Orthorhombic TbNi12ZnIn2 from first principles

The starting structure is that of Au12ZnIn3 (Pmm2), with the In on one of its sites replaced by Tb, and Au replaced by Ni.

Method
VASP relaxed the atoms and the lattice in PBE, with PBE PAW potentials (Ni_pv, Zn, In_d, Tb_3), a 520 eV cutoff, Gaussian smearing of 0.1 eV and 7×3×6 k-points along the computed cell's own vectors. The spins are collinear and spin–orbit coupling is left out, so no moment has an orbital part. An atom's moment is the part within a sphere round it, so the atoms' moments needn't add up to the cell's.

Computing times, on virtual CPUs of a shared Intel Xeon server
Method | k-points | Work | Runs | Total CPU time
PBE (VASP) | 7×3×6 | 1 cell of 16 atoms, relaxed | 4 | 5.8 h
A total includes any relaxation, mostly from another method's geometry, and further runs for band edges, spin states, other properties or references, whose cells and meshes can differ.

The 4f electrons of Tb are frozen in the core, as in Tb³⁺, so no computed moment includes theirs. By Hund's rules the free ion has 9 μB, from spin and orbit together, and a crystal's field can lower that. The PBE formation energy is against the pure elements, each relaxed by the same method, and has no fitted corrections. In a test on known compounds, such values lay typically 0.05 eV per atom from measured enthalpies, and over 0.18 in one case of ten. It doesn't show whether the crystal is stable against other compounds.

Structure
The crystal is orthorhombic, Pmm2 (No. 25), with a = 4.122 Å, b = 10.699 Å, c = 4.779 Å. These and the sites are of the conventional cell, and the computed one has 16 atoms.

Element | Site | Position | Spin moment in PBE, without the 4f electrons of Tb (μB)
Ni | 1a | 0, 0, 0.6601 | 0.26
Ni | 1b | 0, 1/2, 0.8049 | 0.05
Ni | 2h | 1/2, 0.2297, 0.2905 | 0.09
Ni | 2h | 1/2, 0.1137, 0.8372 | 0.26
Ni | 2h | 1/2, 0.3723, 0.8694 | 0.04
Ni | 2g | 0, 0.1117, 0.1410 | 0.23
Ni | 2g | 0, 0.3390, 0.1392 | 0.07
Zn | 1c | 1/2, 0, 0.3439 | −0.01
In | 2g | 0, 0.2489, 0.6364 | −0.01
Tb | 1d | 1/2, 1/2, 0.3637 | −0.02

Results
Property | Method and value
Net spin moment of the 16-atom cell, without the 4f electrons of Tb | PBE gives 1.55 μB
Formation energy | PBE gives −0.115 eV/atom
Volume | PBE gives 13.17 Å³ per atom

In PBE the state given has parallel spins, and no gap or one of under 0.1 eV. Its spins started with sizes of 1.5 μB on Ni. The crystal was first relaxed from a start with parallel spins, and two other patterns of signs were then tried at that geometry. Both ended with much the same moments as the first. An order that wasn't tried may lie lower. The relaxation kept the symmetry of the atoms and their starting spins. Any distortions of under 0.02 Å were then averaged out.